Relaxed structures: Hg2ZnSTe2

In Hg2ZnSTe2, one S atom in 5 was replaced by Cl, Se or Sb. All runs used one cell of 30 atoms, in which the atoms and the lattice relaxed.

Hg2ZnSTe2 (I-4m2), relaxed in r2SCAN:
{"group": "I-4m2", "cell": {"a": 4.388, "c": 18.602}, "sites": [["Hg", "4e", 0, 0, 0.3256], ["S", "2d", 0, 0.5, 0.75], ["Te", "4f", 0, 0.5, 0.0799], ["Zn", "2a", 0, 0, 0]]}

Hg2ZnSTe2 (I-4m2), relaxed in PBEsol:
{"group": "I-4m2", "cell": {"a": 4.341, "c": 18.542}, "sites": [["Hg", "4e", 0, 0, 0.3252], ["S", "2d", 0, 0.5, 0.75], ["Te", "4f", 0, 0.5, 0.08], ["Zn", "2a", 0, 0, 0]]}

Hg2ZnSTe2 (I-4m2), relaxed in r2SCAN+D4:
{"group": "I-4m2", "cell": {"a": 4.37, "c": 18.522}, "sites": [["Hg", "4e", 0, 0, 0.3255], ["S", "2d", 0, 0.5, 0.75], ["Te", "4f", 0, 0.5, 0.0799], ["Zn", "2a", 0, 0, 0]]}

Hg2ZnSTe2 (I-4m2), relaxed in HSE06:
{"group": "I-4m2", "cell": {"a": 4.395, "c": 18.611}, "sites": [["Hg", "4e", 0, 0, 0.3255], ["S", "2d", 0, 0.5, 0.75], ["Te", "4f", 0, 0.5, 0.0807], ["Zn", "2a", 0, 0, 0]]}

Hg2ZnSTe2 (I-4m2), relaxed in HSE12:
{"group": "I-4m2", "cell": {"a": 4.387, "c": 18.568}, "sites": [["Hg", "4e", 0, 0, 0.3254], ["S", "2d", 0, 0.5, 0.75], ["Te", "4f", 0, 0.5, 0.0808], ["Zn", "2a", 0, 0, 0]]}

Cl substituting for S in Hg2ZnSTe2 (I-4m2), 1 in 5, relaxed in r2SCAN:
{"group": "I-4", "cell": {"a": 9.909, "c": 18.688}, "sites": [["Cl", "2d", 0, 0.5, 0.75], ["Hg", "4e", 0, 0, 0.1748], ["Hg", "8g", 0.0964, 0.6997, 0.3254], ["Hg", "8g", 0.1137, 0.7293, 0.665], ["S", "8g", 0.097, 0.2023, 0.2472], ["Te", "4f", 0, 0.5, 0.0794], ["Te", "8g", 0.0985, 0.1979, 0.9212], ["Te", "8g", 0.104, 0.1991, 0.5788], ["Zn", "2b", 0, 0, 0.5], ["Zn", "8g", 0.0987, 0.6993, 0.0008]]}

Cl substituting for S in Hg2ZnSTe2 (I-4m2), 1 in 5, relaxed in PBEsol:
{"group": "I-4", "cell": {"a": 9.816, "c": 18.522}, "sites": [["Cl", "2a", 0, 0, 0], ["Hg", "4f", 0, 0.5, 0.0749], ["Hg", "8g", 0.0975, 0.1994, 0.5752], ["Hg", "8g", 0.1127, 0.227, 0.9157], ["S", "8g", 0.0966, 0.7021, 0.4976], ["Te", "4e", 0, 0, 0.3298], ["Te", "8g", 0.0979, 0.6977, 0.171], ["Te", "8g", 0.1042, 0.699, 0.8289], ["Zn", "2d", 0, 0.5, 0.75], ["Zn", "8g", 0.0991, 0.1993, 0.251]]}

Cl substituting for S in Hg2ZnSTe2 (I-4m2), 1 in 5, relaxed in r2SCAN+D4:
{"group": "I-4", "cell": {"a": 9.867, "c": 18.597}, "sites": [["Cl", "2d", 0, 0.5, 0.75], ["Hg", "4e", 0, 0, 0.1749], ["Hg", "8g", 0.0954, 0.7001, 0.3253], ["Hg", "8g", 0.1129, 0.728, 0.6654], ["S", "8g", 0.0977, 0.2023, 0.2469], ["Te", "4f", 0, 0.5, 0.0795], ["Te", "8g", 0.0981, 0.1981, 0.9212], ["Te", "8g", 0.1041, 0.1991, 0.5788], ["Zn", "2b", 0, 0, 0.5], ["Zn", "8g", 0.0989, 0.6995, 0.0009]]}

Cl substituting for S in Hg2ZnSTe2 (I-4m2), 1 in 5, relaxed in HSE06:
{"group": "I-4", "cell": {"a": 9.937, "c": 18.713}, "sites": [["Cl", "2d", 0, 0.5, 0.75], ["Hg", "4e", 0, 0, 0.1755], ["Hg", "8g", 0.0992, 0.6986, 0.3253], ["Hg", "8g", 0.1146, 0.7302, 0.6642], ["S", "8g", 0.0961, 0.202, 0.2483], ["Te", "4f", 0, 0.5, 0.0804], ["Te", "8g", 0.0989, 0.1971, 0.9205], ["Te", "8g", 0.1039, 0.1992, 0.5796], ["Zn", "2b", 0, 0, 0.5], ["Zn", "8g", 0.0981, 0.6988, 0.0005]]}

Se substituting for S in Hg2ZnSTe2 (I-4m2), 1 in 5, relaxed in r2SCAN:
{"group": "I-4", "cell": {"a": 9.834, "c": 18.672}, "sites": [["Hg", "4e", 0, 0, 0.1738], ["Hg", "8g", 0.1031, 0.6984, 0.326], ["Hg", "8g", 0.1035, 0.7079, 0.6724], ["S", "8g", 0.0959, 0.2006, 0.2501], ["Se", "2d", 0, 0.5, 0.75], ["Te", "4f", 0, 0.5, 0.0797], ["Te", "8g", 0.1011, 0.1993, 0.5793], ["Te", "8g", 0.1012, 0.1988, 0.9207], ["Zn", "2b", 0, 0, 0.5], ["Zn", "8g", 0.0988, 0.6994, 0.9996]]}

Se substituting for S in Hg2ZnSTe2 (I-4m2), 1 in 5, relaxed in PBEsol:
{"group": "I-4", "cell": {"a": 9.731, "c": 18.609}, "sites": [["Hg", "4e", 0, 0, 0.1745], ["Hg", "8g", 0.1024, 0.6985, 0.3254], ["Hg", "8g", 0.1034, 0.7079, 0.6726], ["S", "8g", 0.0961, 0.2006, 0.25], ["Se", "2d", 0, 0.5, 0.75], ["Te", "4f", 0, 0.5, 0.0798], ["Te", "8g", 0.1012, 0.1986, 0.9205], ["Te", "8g", 0.1013, 0.1992, 0.5794], ["Zn", "2b", 0, 0, 0.5], ["Zn", "8g", 0.0987, 0.6995, 0.9995]]}

Se substituting for S in Hg2ZnSTe2 (I-4m2), 1 in 5, relaxed in r2SCAN+D4:
{"group": "I-4", "cell": {"a": 9.792, "c": 18.591}, "sites": [["Hg", "4e", 0, 0, 0.1739], ["Hg", "8g", 0.1032, 0.6983, 0.3259], ["Hg", "8g", 0.1035, 0.7079, 0.6724], ["S", "8g", 0.0957, 0.2005, 0.2501], ["Se", "2d", 0, 0.5, 0.75], ["Te", "4f", 0, 0.5, 0.0797], ["Te", "8g", 0.1012, 0.1988, 0.9207], ["Te", "8g", 0.1012, 0.1993, 0.5793], ["Zn", "2b", 0, 0, 0.5], ["Zn", "8g", 0.0987, 0.6994, 0.9996]]}

Se substituting for S in Hg2ZnSTe2 (I-4m2), 1 in 5, relaxed in HSE06:
{"group": "I-4", "cell": {"a": 9.85, "c": 18.673}, "sites": [["Hg", "4e", 0, 0, 0.1741], ["Hg", "8g", 0.1024, 0.6987, 0.3258], ["Hg", "8g", 0.1033, 0.7075, 0.6725], ["S", "8g", 0.0964, 0.2006, 0.25], ["Se", "2d", 0, 0.5, 0.75], ["Te", "4f", 0, 0.5, 0.0805], ["Te", "8g", 0.1011, 0.1993, 0.5801], ["Te", "8g", 0.1012, 0.1987, 0.9199], ["Zn", "2b", 0, 0, 0.5], ["Zn", "8g", 0.0987, 0.6994, 0.9996]]}

Se substituting for S in Hg2ZnSTe2 (I-4m2), 1 in 5, relaxed in HSE12:
{"group": "I-4", "cell": {"a": 9.833, "c": 18.63}, "sites": [["Hg", "4f", 0, 0.5, 0.0758], ["Hg", "8g", 0.1024, 0.1987, 0.5757], ["Hg", "8g", 0.1033, 0.2075, 0.9226], ["S", "8g", 0.0964, 0.7006, 0.5], ["Se", "2a", 0, 0, 0], ["Te", "4e", 0, 0, 0.3306], ["Te", "8g", 0.1011, 0.6993, 0.8302], ["Te", "8g", 0.1012, 0.6987, 0.1697], ["Zn", "2d", 0, 0.5, 0.75], ["Zn", "8g", 0.0987, 0.1994, 0.2495]]}

Sb substituting for S in Hg2ZnSTe2 (I-4m2), 1 in 5, spin-polarized, relaxed in r2SCAN:
{"group": "I-4", "cell": {"a": 9.832, "c": 18.813}, "sites": [["Hg", "4e", 0, 0, 0.1709], ["Hg", "8g", 0.1057, 0.7132, 0.6764], ["Hg", "8g", 0.1139, 0.694, 0.3272], ["S", "8g", 0.085, 0.2011, 0.2512], ["Sb", "2d", 0, 0.5, 0.75], ["Te", "4f", 0, 0.5, 0.0791], ["Te", "8g", 0.1001, 0.1988, 0.5789], ["Te", "8g", 0.1055, 0.1994, 0.9215], ["Zn", "2b", 0, 0, 0.5], ["Zn", "8g", 0.097, 0.6984, 0.998]]}

Sb substituting for S in Hg2ZnSTe2 (I-4m2), 1 in 5, spin-polarized, relaxed in PBEsol:
{"group": "I-4", "cell": {"a": 9.766, "c": 18.616}, "sites": [["Hg", "4e", 0, 0, 0.1713], ["Hg", "8g", 0.1066, 0.7153, 0.6761], ["Hg", "8g", 0.1107, 0.6948, 0.3266], ["S", "8g", 0.0858, 0.2013, 0.2505], ["Sb", "2d", 0, 0.5, 0.75], ["Te", "4f", 0, 0.5, 0.0794], ["Te", "8g", 0.1001, 0.1991, 0.5793], ["Te", "8g", 0.1053, 0.1998, 0.9212], ["Zn", "2b", 0, 0, 0.5], ["Zn", "8g", 0.0969, 0.6983, 0.998]]}

Sb substituting for S in Hg2ZnSTe2 (I-4m2), 1 in 5, spin-polarized, relaxed in r2SCAN+D4:
{"group": "I-4", "cell": {"a": 9.789, "c": 18.734}, "sites": [["Hg", "4e", 0, 0, 0.1709], ["Hg", "8g", 0.1059, 0.7134, 0.6763], ["Hg", "8g", 0.1146, 0.6937, 0.3272], ["S", "8g", 0.0843, 0.201, 0.2513], ["Sb", "2d", 0, 0.5, 0.75], ["Te", "4f", 0, 0.5, 0.0792], ["Te", "8g", 0.1, 0.1988, 0.5789], ["Te", "8g", 0.1057, 0.1994, 0.9215], ["Zn", "2b", 0, 0, 0.5], ["Zn", "8g", 0.0969, 0.6983, 0.9979]]}
